Magnetic moments of SmMn2C2 (Fddd)

The starting structure is that of SrRh2B2 (Fddd), with Sr replaced by Sm, Rh replaced by Mn, and B replaced by C.

Method
VASP relaxed the atoms and the lattice in PBE, with PBE PAW potentials (C, Mn_pv, Sm_3), a 520 eV cutoff, Gaussian smearing of 0.1 eV and 6×6×6 k-points along the computed cell's own vectors. The spins are collinear and spin–orbit coupling is left out, so no moment has an orbital part. An atom's moment is the part within a sphere round it, so the atoms' moments needn't add up to the cell's. In a test, a search of spin orders like the one below ended with antiparallel spins for three in four known antiferromagnets, and with parallel ones for seven in eight ferromagnets.

Computing times, on virtual CPUs of a shared server
Method | k-points | Work | Runs | Total CPU time
PBE (VASP) | 6×6×6 | 1 cell of 10 atoms, relaxed | 5 | 3 h
A total includes any relaxation, mostly from another method's geometry, and further runs for band edges, spin states, other properties or references, whose cells and meshes can differ.

The 4f electrons of Sm are frozen in the core, as in Sm³⁺, so no computed moment includes theirs. By Hund's rules the free ion has 0.71 μB, from spin and orbit together, and a crystal's field can lower that. The PBE formation energy is against the pure elements, each relaxed by the same method, and has no fitted corrections. In a test on known compounds, such values lay typically 0.05 eV per atom from measured enthalpies, and over 0.18 in one case of ten. It doesn't show whether the crystal is stable against other compounds.

Structure
The crystal is orthorhombic (Fddd). Its 10-atom cell in fractional coordinates:
a, b, c = 6.207, 5.489, 5.238 Å; α, β, γ = 70.67°, 56.56°, 52.77°
C 0.8135 0.1865 0.8135
C 0.0635 0.4365 0.0635
C 0.1865 0.8135 0.1865
C 0.4365 0.0635 0.4365
Mn 0.1351 0.1351 0.8649
Mn 0.3851 0.3851 0.1149
Mn 0.1149 0.1149 0.3851
Mn 0.8649 0.8649 0.1351
Sm 0.5 0.5 0.5
Sm 0.75 0.75 0.75

Spin moments in μB, without the 4f electrons of Sm, in the same order of atoms:
PBE: −0.02 −0.02 −0.02 −0.02 0.31 0.31 0.31 0.31 −0.03 −0.03

Results
Net spin moment of the 10-atom cell, without the 4f electrons of Sm: PBE gives 1.08 μB
Formation energy: PBE gives −0.239 eV/atom
Volume: PBE gives 11.86 Å³ per atom

In PBE the state given has parallel spins, and no gap or one of under 0.1 eV. Its spins started with sizes of 4 μB on Mn. The crystal was first relaxed from a start with parallel spins, and two other patterns of signs were then tried at that geometry. The first state is the one given. The nearest other had antiparallel spins that cancel, and lay within 1 meV per atom of Mn of it, above or below. So small a difference leaves the true order open. The relaxation kept the symmetry of the atoms and their starting spins. Any distortions of under 0.02 Å were then averaged out.